Relaxed structures: CdZn3STe3

One point defect at a time was put into CdZn3STe3: Zn vacancy (site 3 of 3); S-on-Te antisite (site 1 of 3); Te vacancy (site 2 of 3). The perfect cell has 32 atoms. Its lattice was held, and the atoms relaxed.

A neutral Zn vacancy (site 3 of 3) in CdZn3STe3 (Pm), 32-atom cell, relaxed in r2SCAN:
31
Lattice="-6.9785 0 -7.3615 7.0246 0 -7.4053 7.0015 -8.5719 -0.0219" pbc="T T T"
S 4.473 -6.429 -13.634
Cd 3.562 -4.264 -12.466
Te 0.766 -0.005 -12.322
Zn 0.084 -4.293 -9.919
Te 4.458 -8.548 -9.75
Zn 7.097 -8.516 -9.77
Te 4.458 -4.31 -9.75
Zn 7.097 -4.342 -9.77
Te 4.448 -0.007 -9.776
Te 0.936 -6.429 -8.595
Te 0.972 -2.162 -8.577
Zn 10.626 -6.429 -8.468
Zn 3.594 -6.429 -8.362
Te 7.985 -6.429 -8.42
Zn 3.649 -2.156 -8.444
Zn -3.352 -2.13 -8.422
S 4.48 -6.429 -6.277
S 4.45 -2.157 -6.25
Zn -0.223 -6.429 -6.195
Zn 6.799 -2.19 -6.187
S -2.552 -2.129 -6.228
Zn -0.202 -2.096 -6.165
Cd 3.596 -8.484 -5.145
Te 7.73 -8.444 -5.108
Cd 3.596 -4.374 -5.145
Te 7.73 -4.413 -5.108
Cd 3.539 -0.022 -5.083
Te 0.743 -4.281 -4.938
Zn 7.062 -8.565 -2.557
Te 4.425 -4.279 -2.392
Te 0.949 -2.124 -1.194

A neutral Zn vacancy (site 3 of 3) in CdZn3STe3 (Pm), 32-atom cell, relaxed in PBEsol:
31
Lattice="-6.9234 0 -7.3023 6.9613 0 -7.3383 6.9423 -8.5008 -0.018" pbc="T T T"
S 4.424 -6.376 -13.505
Cd 3.51 -4.23 -12.357
Te 0.76 -0.008 -12.215
Zn 0.084 -4.26 -9.854
Te 4.415 -8.475 -9.671
Zn 7.041 -8.433 -9.676
Te 4.415 -4.276 -9.671
Zn 7.041 -4.318 -9.676
Te 4.404 -0.003 -9.695
Te 0.928 -6.376 -8.523
Te 0.959 -2.147 -8.507
Zn 10.521 -6.376 -8.383
Zn 3.616 -2.139 -8.367
Zn 3.563 -6.376 -8.282
Te 7.895 -6.376 -8.278
Zn -3.327 -2.112 -8.349
S 4.484 -6.376 -6.217
S -2.538 -2.111 -6.165
S 4.404 -2.14 -6.183
Zn -0.223 -6.376 -6.138
Zn 6.742 -2.181 -6.126
Zn -0.2 -2.069 -6.108
Cd 3.563 -8.408 -5.102
Te 7.647 -8.319 -5.099
Te 7.647 -4.432 -5.099
Cd 3.563 -4.343 -5.102
Cd 3.492 -0.021 -5.037
Te 0.741 -4.242 -4.895
Zn 7.007 -8.491 -2.552
Te 4.385 -4.247 -2.374
Te 0.94 -2.104 -1.187

A neutral Zn vacancy (site 3 of 3) in CdZn3STe3 (Pm), 32-atom cell, relaxed in r2SCAN+D3(BJ):
31
Lattice="-6.9401 0 -7.3147 6.9869 0 -7.3591 6.9635 -8.518 -0.0222" pbc="T T T"
S 4.452 -6.388 -13.547
Cd 3.534 -4.239 -12.391
Te 0.768 -0.008 -12.241
Zn 0.085 -4.268 -9.862
Te 4.432 -8.494 -9.695
Zn 7.059 -8.458 -9.705
Te 4.432 -4.283 -9.695
Zn 7.059 -4.319 -9.705
Te 4.424 -0.005 -9.715
Te 0.937 -6.388 -8.537
Te 0.967 -2.15 -8.524
Zn 10.56 -6.388 -8.414
Zn -3.336 -2.116 -8.37
Zn 3.628 -2.143 -8.392
Zn 3.58 -6.388 -8.309
Te 7.931 -6.388 -8.337
Zn -0.218 -6.388 -6.151
S 4.49 -6.388 -6.24
S -2.538 -2.117 -6.186
S 4.425 -2.142 -6.208
Zn 6.764 -2.181 -6.145
Zn -0.199 -2.078 -6.123
Cd 3.581 -8.427 -5.117
Te 7.678 -8.365 -5.09
Cd 3.581 -4.35 -5.117
Te 7.678 -4.412 -5.09
Cd 3.51 -0.02 -5.055
Te 0.745 -4.251 -4.904
Zn 7.025 -8.509 -2.547
Te 4.4 -4.254 -2.379
Te 0.944 -2.109 -1.187

A neutral S-on-Te antisite (site 1 of 3) in CdZn3STe3 (Pm), 32-atom cell, relaxed in r2SCAN:
32
Lattice="-6.9785 0 -7.3615 7.0246 0 -7.4053 7.0015 -8.5719 -0.0219" pbc="T T T"
S 4.477 -6.49 -13.701
Cd 3.624 -4.333 -12.505
Te 0.832 0 -12.328
Zn 0.096 -4.263 -9.815
Te 4.45 -4.258 -9.757
Zn 7.097 -4.309 -9.837
Zn 0.07 0 -9.811
Te -2.562 0 -9.723
S 4.462 0 -9.73
Zn 10.715 -6.606 -8.586
Te 0.913 -6.451 -8.589
Te 8.019 -6.454 -8.601
Te 1.018 -2.118 -8.579
Zn 3.714 -1.966 -8.564
Zn 3.586 -6.428 -8.428
Zn -3.416 -2.144 -8.406
S 4.454 -2.082 -6.317
Zn -0.192 -6.447 -6.189
S 4.439 -6.442 -6.23
Zn 6.798 -6.432 -6.238
S -2.563 -2.13 -6.208
Zn -0.204 -2.14 -6.217
Zn 6.81 -2.125 -6.211
Cd 3.601 -4.239 -5.121
Cd 3.533 0 -5.065
Te 0.755 -4.284 -4.983
Te 7.756 -4.288 -5.005
Cd -3.336 0 -4.88
Te 0.673 0 -4.927
Te 4.426 -4.313 -2.373
Zn -0.177 0 -2.404
Te 0.889 -2.121 -1.205

A neutral S-on-Te antisite (site 1 of 3) in CdZn3STe3 (Pm), 32-atom cell, relaxed in PBEsol:
32
Lattice="-6.9234 0 -7.3023 6.9613 0 -7.3383 6.9423 -8.5008 -0.018" pbc="T T T"
S 4.425 -6.434 -13.576
Cd 3.587 -4.297 -12.393
Te 0.821 0 -12.226
Zn 7.036 -4.275 -9.751
Zn 0.094 -4.226 -9.733
Te 4.406 -4.226 -9.673
Zn 0.066 0 -9.729
S 4.417 0 -9.655
Te -2.547 0 -9.644
Zn 10.623 -6.552 -8.51
Te 0.899 -6.399 -8.515
Te 7.95 -6.401 -8.522
Te 1.008 -2.1 -8.504
Zn 3.68 -1.949 -8.492
Zn 3.55 -6.375 -8.35
Zn -3.392 -2.126 -8.332
S 4.406 -2.067 -6.256
S 4.394 -6.389 -6.166
Zn 6.736 -6.379 -6.181
Zn -0.206 -2.122 -6.163
Zn 6.746 -2.108 -6.152
Zn -0.197 -6.393 -6.134
S -2.548 -2.112 -6.148
Cd 3.568 -4.204 -5.073
Te 7.692 -4.252 -4.961
Cd 3.501 0 -5.019
Te 0.75 -4.249 -4.943
Te 0.671 0 -4.888
Cd -3.313 0 -4.84
Te 4.387 -4.275 -2.353
Zn -0.177 0 -2.388
Te 0.88 -2.102 -1.195

A neutral S-on-Te antisite (site 1 of 3) in CdZn3STe3 (Pm), 32-atom cell, relaxed in r2SCAN+D3(BJ):
32
Lattice="-6.9401 0 -7.3147 6.9869 0 -7.3591 6.9635 -8.518 -0.0222" pbc="T T T"
S 4.453 -6.45 -13.615
Cd 3.605 -4.308 -12.427
Te 0.833 0 -12.251
Zn 7.06 -4.283 -9.775
Zn 0.096 -4.235 -9.753
Zn 0.07 0 -9.75
Te 4.426 -4.233 -9.696
Te -2.548 0 -9.662
S 4.438 0 -9.671
Zn 10.657 -6.564 -8.536
Te 0.909 -6.411 -8.535
Te 7.98 -6.414 -8.546
Te 1.016 -2.104 -8.524
Zn 3.694 -1.954 -8.514
Zn 3.565 -6.387 -8.375
Zn -3.399 -2.131 -8.352
S 4.43 -2.068 -6.278
S 4.414 -6.402 -6.188
Zn 6.76 -6.39 -6.2
S -2.55 -2.116 -6.166
Zn -0.204 -2.128 -6.178
Zn 6.773 -2.11 -6.171
Zn -0.19 -6.408 -6.149
Cd 3.582 -4.21 -5.091
Te 0.753 -4.257 -4.952
Te 7.716 -4.261 -4.974
Cd 3.509 0 -5.032
Te 0.669 0 -4.896
Cd -3.315 0 -4.845
Te 4.402 -4.285 -2.36
Zn -0.177 0 -2.389
Te 0.886 -2.107 -1.198

A neutral Te vacancy (site 2 of 3) in CdZn3STe3 (Pm), 32-atom cell, relaxed in r2SCAN:
31
Lattice="-6.9785 0 -7.3615 7.0246 0 -7.4053 7.0015 -8.5719 -0.0219" pbc="T T T"
S 4.49 -6.429 -13.572
Cd 3.529 -4.245 -12.468
Te 7.762 -8.519 -12.147
Zn 0.101 -4.239 -9.942
Te 4.44 -0.054 -9.788
Te 4.398 -8.55 -9.734
Te 4.398 -4.308 -9.734
Zn 7.027 -8.189 -9.465
Zn 7.027 -4.669 -9.465
Te 0.841 -6.429 -8.57
Zn 3.463 -6.429 -8.459
Te 0.925 -2.074 -8.549
Zn 3.585 -2.164 -8.385
Zn -3.417 -2.122 -8.363
Zn 6.839 -6.429 -7.215
S 4.483 -6.429 -6.374
S -2.539 -2.136 -6.2
S 4.462 -2.15 -6.222
Zn -0.161 -6.429 -6.079
Zn -0.158 -2.181 -6.099
Zn 6.843 -2.105 -6.121
Cd 3.558 -8.51 -5.161
Te 7.7 -8.439 -5.176
Te 7.7 -4.419 -5.176
Cd 3.558 -4.348 -5.161
Cd 3.506 -0.041 -5.085
Te 0.737 -4.339 -4.742
Zn 0.078 -0.047 -2.559
Te 4.417 -4.232 -2.405
Te 0.902 -2.212 -1.166
Zn 4.277 -6.429 -1.068

A neutral Te vacancy (site 2 of 3) in CdZn3STe3 (Pm), 32-atom cell, relaxed in PBEsol:
31
Lattice="-6.9234 0 -7.3023 6.9613 0 -7.3383 6.9423 -8.5008 -0.018" pbc="T T T"
S 4.445 -6.376 -13.45
Cd 3.504 -4.217 -12.36
Te 7.683 -8.446 -12.026
Zn 0.098 -4.19 -9.864
Te 4.365 -8.476 -9.653
Te 4.365 -4.276 -9.653
Te 4.4 -0.067 -9.716
Zn 6.975 -7.996 -9.345
Zn 6.975 -4.756 -9.345
Te 0.817 -6.376 -8.51
Te 0.903 -2.022 -8.498
Zn 3.422 -6.376 -8.393
Zn 3.539 -2.151 -8.311
Zn -3.404 -2.099 -8.293
Zn 6.779 -6.376 -7.045
S 4.436 -6.376 -6.311
S 4.415 -2.132 -6.162
Zn -0.162 -2.174 -6.064
S -2.527 -2.118 -6.144
Zn 6.781 -2.076 -6.082
Zn -0.157 -6.376 -6.033
Te 7.636 -8.363 -5.151
Te 7.636 -4.388 -5.151
Cd 3.512 -8.443 -5.115
Cd 3.512 -4.308 -5.115
Cd 3.485 -0.034 -5.04
Te 0.722 -4.305 -4.688
Zn 0.079 -0.061 -2.544
Te 4.381 -4.183 -2.396
Te 0.884 -2.229 -1.178
Zn 4.272 -6.376 -1.069

A neutral Te vacancy (site 2 of 3) in CdZn3STe3 (Pm), 32-atom cell, relaxed in r2SCAN+D3(BJ):
31
Lattice="-6.9401 0 -7.3147 6.9869 0 -7.3591 6.9635 -8.518 -0.0222" pbc="T T T"
S 4.459 -6.388 -13.492
Cd 3.52 -4.222 -12.382
Te 7.716 -8.461 -12.064
Zn 0.093 -4.207 -9.879
Te 4.397 -8.494 -9.673
Te 4.397 -4.283 -9.673
Te 4.406 -0.059 -9.734
Zn 7.014 -8.029 -9.378
Zn 7.014 -4.748 -9.378
Te 0.836 -6.388 -8.524
Te 0.913 -2.037 -8.515
Zn 3.445 -6.388 -8.417
Zn 3.555 -2.158 -8.336
Zn -3.409 -2.101 -8.314
Zn 6.824 -6.388 -7.074
S 4.468 -6.388 -6.335
S -2.526 -2.124 -6.163
S 4.437 -2.135 -6.185
Zn -0.162 -6.388 -6.052
Zn -0.157 -2.179 -6.077
Zn 6.806 -2.08 -6.099
Te 7.661 -8.387 -5.154
Te 7.661 -4.39 -5.154
Cd 3.529 -8.457 -5.137
Cd 3.529 -4.32 -5.137
Cd 3.497 -0.037 -5.045
Te 0.729 -4.316 -4.705
Zn 0.069 -0.052 -2.542
Te 4.382 -4.2 -2.398
Te 0.89 -2.222 -1.178
Zn 4.223 -6.388 -1.072
